Relaxed structures: Hg3SSe2

In Hg3SSe2, a fraction x of the S atoms was replaced by Te. Every composition used one cell of 12 atoms with 2 of these sites, and the atoms and the lattice relaxed.

Hg3SSe2 (Cmc21), relaxed in r2SCAN (VASP):
{"group": "Cmc2_1", "cell": {"a": 12.956, "b": 7.474, "c": 7.061}, "sites": [["Hg", "4a", 0, 0.158, 0.9988], ["Hg", "8b", 0.1621, 0.3281, 0.5173], ["S", "4a", 0, 0.1627, 0.6343], ["Se", "8b", 0.1649, 0.3317, 0.1362]]}

Hg3SSe2 (Cmc21), relaxed in SOGGA (VASP):
{"group": "Cmc2_1", "cell": {"a": 12.801, "b": 7.386, "c": 6.963}, "sites": [["Hg", "4a", 0, 0.1575, 0.9994], ["Hg", "8b", 0.1617, 0.3279, 0.5175], ["S", "4a", 0, 0.1626, 0.6342], ["Se", "8b", 0.1649, 0.3319, 0.1358]]}

Hg3SSe2 (Cmc21), relaxed in HSE06 (VASP):
{"group": "Cmc2_1", "cell": {"a": 12.993, "b": 7.444, "c": 7.049}, "sites": [["Hg", "4a", 0, 0.1581, 0.0008], ["Hg", "8b", 0.1616, 0.3287, 0.5167], ["S", "4a", 0, 0.164, 0.6347], ["Se", "8b", 0.1654, 0.3304, 0.1357]]}

Hg3SSe2 (Cmc21), relaxed in BLYP (SIESTA):
{"group": "Cmc2_1", "cell": {"a": 13.487, "b": 7.782, "c": 7.346}, "sites": [["Hg", "4a", 0, 0.1573, 0.0015], ["Hg", "8b", 0.1614, 0.3275, 0.5162], ["S", "4a", 0, 0.1629, 0.6356], ["Se", "8b", 0.1652, 0.3322, 0.1355]]}

Hg6TeSSe4 (Cm), relaxed in r2SCAN (VASP):
{"group": "Cm", "cell": {"a": 7.608, "b": 13.163, "c": 7.196, "beta": 90.0}, "sites": [["Hg", "2a", 0.1568, 0, 0.0316], ["Hg", "2a", 0.3214, 0.5, 0.4893], ["Hg", "4b", 0.1707, 0.3375, 0.0124], ["Hg", "4b", 0.3402, 0.1737, 0.5092], ["S", "2a", 0.3285, 0.5, 0.1327], ["Se", "4b", 0.1687, 0.3357, 0.6374], ["Se", "4b", 0.3354, 0.1687, 0.1355], ["Te", "2a", 0.1634, 0, 0.6381]]}

Hg6TeSSe4 (Cm), relaxed in PBEsol (VASP):
{"group": "Cm", "cell": {"a": 7.546, "b": 13.066, "c": 7.132, "beta": 90.0}, "sites": [["Hg", "2a", 0.1558, 0, 0.0316], ["Hg", "2a", 0.3217, 0.5, 0.4902], ["Hg", "4b", 0.1704, 0.3378, 0.0129], ["Hg", "4b", 0.3408, 0.1736, 0.5088], ["S", "2a", 0.3281, 0.5, 0.1328], ["Se", "4b", 0.1692, 0.3355, 0.6375], ["Se", "4b", 0.3347, 0.1686, 0.135], ["Te", "2a", 0.164, 0, 0.6377]]}

Hg6TeSSe4 (Cm), relaxed in SOGGA (VASP):
{"group": "Cm", "cell": {"a": 7.512, "b": 13.008, "c": 7.095, "beta": 90.01}, "sites": [["Hg", "2a", 0.1554, 0, 0.0322], ["Hg", "2a", 0.3218, 0.5, 0.4899], ["Hg", "4b", 0.1704, 0.3378, 0.0131], ["Hg", "4b", 0.341, 0.1737, 0.5089], ["S", "2a", 0.3279, 0.5, 0.1325], ["Se", "4b", 0.1694, 0.3356, 0.6374], ["Se", "4b", 0.3345, 0.1686, 0.1347], ["Te", "2a", 0.1642, 0, 0.6378]]}

Hg6TeSSe4 (Cm), relaxed in HSE06 (VASP):
{"group": "Cm", "cell": {"a": 7.627, "b": 13.112, "c": 7.183, "beta": 90.01}, "sites": [["Hg", "2a", 0.1564, 0, 0.9693], ["Hg", "2a", 0.3211, 0.5, 0.508], ["Hg", "4b", 0.1706, 0.3378, 0.9871], ["Hg", "4b", 0.3411, 0.1733, 0.4916], ["S", "2a", 0.3293, 0.5, 0.8663], ["Se", "4b", 0.1677, 0.335, 0.3629], ["Se", "4b", 0.3358, 0.1686, 0.865], ["Te", "2a", 0.1626, 0, 0.3627]]}

Hg6TeSSe4 (Cm), relaxed in BLYP (SIESTA):
{"group": "Cm", "cell": {"a": 7.927, "b": 13.719, "c": 7.485, "beta": 90.01}, "sites": [["Hg", "2a", 0.1564, 0, 0.0293], ["Hg", "2a", 0.3197, 0.5, 0.4917], ["Hg", "4b", 0.171, 0.3381, 0.0141], ["Hg", "4b", 0.341, 0.1741, 0.5083], ["S", "2a", 0.329, 0.5, 0.1338], ["Se", "4b", 0.1685, 0.3352, 0.6378], ["Se", "4b", 0.3351, 0.1686, 0.1347], ["Te", "2a", 0.1637, 0, 0.636]]}

Hg3TeSe2 (Cmc21), relaxed in PBEsol (VASP):
{"group": "Cmc2_1", "cell": {"a": 13.289, "b": 7.666, "c": 7.257}, "sites": [["Hg", "4a", 0, 0.181, 0.0261], ["Hg", "8b", 0.1724, 0.3388, 0.5033], ["Se", "8b", 0.1693, 0.3361, 0.1349], ["Te", "4a", 0, 0.1701, 0.6378]]}

Hg3TeSe2 (Cmc21), relaxed in HSE06 (VASP):
{"group": "Cmc2_1", "cell": {"a": 13.431, "b": 7.697, "c": 7.31}, "sites": [["Hg", "4a", 0, 0.1806, 0.0249], ["Hg", "8b", 0.173, 0.3384, 0.504], ["Se", "8b", 0.1688, 0.3351, 0.1352], ["Te", "4a", 0, 0.1715, 0.637]]}

Hg3TeSe2 (Cmc21), relaxed in BLYP (SIESTA):
{"group": "Cmc2_1", "cell": {"a": 13.968, "b": 8.054, "c": 7.62}, "sites": [["Hg", "4a", 0, 0.181, 0.0237], ["Hg", "8b", 0.1729, 0.3396, 0.5046], ["Se", "8b", 0.169, 0.3355, 0.1356], ["Te", "4a", 0, 0.1703, 0.6363]]}
